Crystal record: Sn5GePb4 (Cm)

Sn5GePb4 was modelled from Sn5GeSi4 (Cm; itself made from Si by substitution) by replacing Si by Pb.

We optimised the atoms and lattice with plane-wave r2SCAN in VASP, keeping the symmetry. For comparison we relaxed it with PBEsol (VASP) and the machine-learned potential MACE-MPA-0.

Computing times, on virtual CPUs of a shared Intel Xeon server
Method | k-points | One run
r2SCAN (VASP) | 7×7×7 | not given
r2SCAN (GPAW) | 7×7×7 | 50 min on 8 CPUs
PBEsol (VASP) | 7×7×7 | not given
MACE-MPA-0 | n/a | under 1 s on 1 CPU
One run is the wall time to compute the 10-atom cell from scratch, at fixed geometry with those k-points, plus any analysis of its bands, orbitals and charges, which differs between methods.

The density of states is a broadened average over interpolated bands, and can be 20% or more from the value at the Fermi level itself.

The crystal is monoclinic (Cm). Its primitive cell in POSCAR format:
Sn5GePb4
1.0
0 -4.7015 0
-7.7766 2.3507 -0.0092
-2.1328 2.3507 -10.0129
Pb Ge Sn
4 1 5
Direct
0.9931 0.75 0.2362
0.211 0.3672 0.0548
0.4015 0.9427 0.8604
0.5965 0.5471 0.646
0.402 0.7038 0.1002
0.993 0.4944 0.4916
0.2014 0.0995 0.3032
0.6034 0.3027 0.9042
0.7975 0.1432 0.4517
0.8005 0.8993 0.7018

Formation energy (eV/atom): r2SCAN gives 0.125, PBEsol gives 0.175, MACE-MPA-0 gives 0.166
Volume per atom (Å³): r2SCAN gives 36.60, PBEsol gives 36.08, MACE-MPA-0 gives 37.03
Bulk modulus (GPa): MACE-MPA-0 gives 29
Density of states at E_F (states/eV per atom): r2SCAN gives 0.14, PBEsol gives 0.18

It has no band gap in r2SCAN, and the states at the Fermi level are mainly Sn p and Pb p.

At 0 K, MACE-MPA-0 finds no imaginary vibration in a supercell of 40 atoms. In r2SCAN it is unstable against its elements.